TaNbW4 (Cmme)

This crystal was modelled from TaW2 (Fmmm; itself made from W by substitution) by making a 2 + 2 superlattice of Ta and Nb (001) planes ({110} on the underlying cubic axes).

How was it computed?
PBEsol: plane-wave DFT (VASP), gave the structure
MACE-MPA-0: machine-learned potential, relaxed for itself

Computing times, on virtual CPUs of a shared server
Method | k-points | Work | Runs | Total CPU time
PBEsol (VASP) | 12×12×1 to 14×14×14 | 4 cells of 3 to 12 atoms, relaxed | 19 | 78 min
MACE-MPA-0 | n/a | 4 cells of 3 to 12 atoms, relaxed, some with elastic constants | 98 | 1 min
This crystal was computed as one of a series. A total includes any relaxation, mostly from another method's geometry, and further runs for band edges, spin states, other properties or references, whose cells and meshes can differ.

The density of states is a broadened average over interpolated bands, and can be 20% or more from the value at the Fermi level itself. The k-mesh alone can make changes of about 3% in the density of states, so its trend here is hardly resolved.

What does the calculation predict?
Method | Formation energy (eV/atom) | Volume per atom (Å³) | Bulk modulus (GPa) | Density of states within 0.4 eV of E_F (states/eV per atom)
PBEsol | −0.060 | 16.23 | n/a | 0.50
MACE-MPA-0 | −0.062 | 16.74 | 320 | n/a

It has no band gap in PBEsol.

What is known of its stability?
At 0 K, MACE-MPA-0 finds no imaginary vibration in a supercell of 48 atoms.

Where are the atoms?
data_TaNbW4
_symmetry_space_group_name_H-M 'Cmme'
_symmetry_Int_Tables_number 67
_cell_length_a 3.183
_cell_length_b 4.521
_cell_length_c 27.067
_cell_angle_alpha 90
_cell_angle_beta 90
_cell_angle_gamma 90
loop_
_atom_site_label
_atom_site_fract_x
_atom_site_fract_y
_atom_site_fract_z
Nb1 0 0.25 0.1251
Ta1 0 0.25 0.6249
W1 0 0.75 0.0404
W2 0 0.25 0.4595
W3 0 0.25 0.2907
W4 0 0.75 0.2097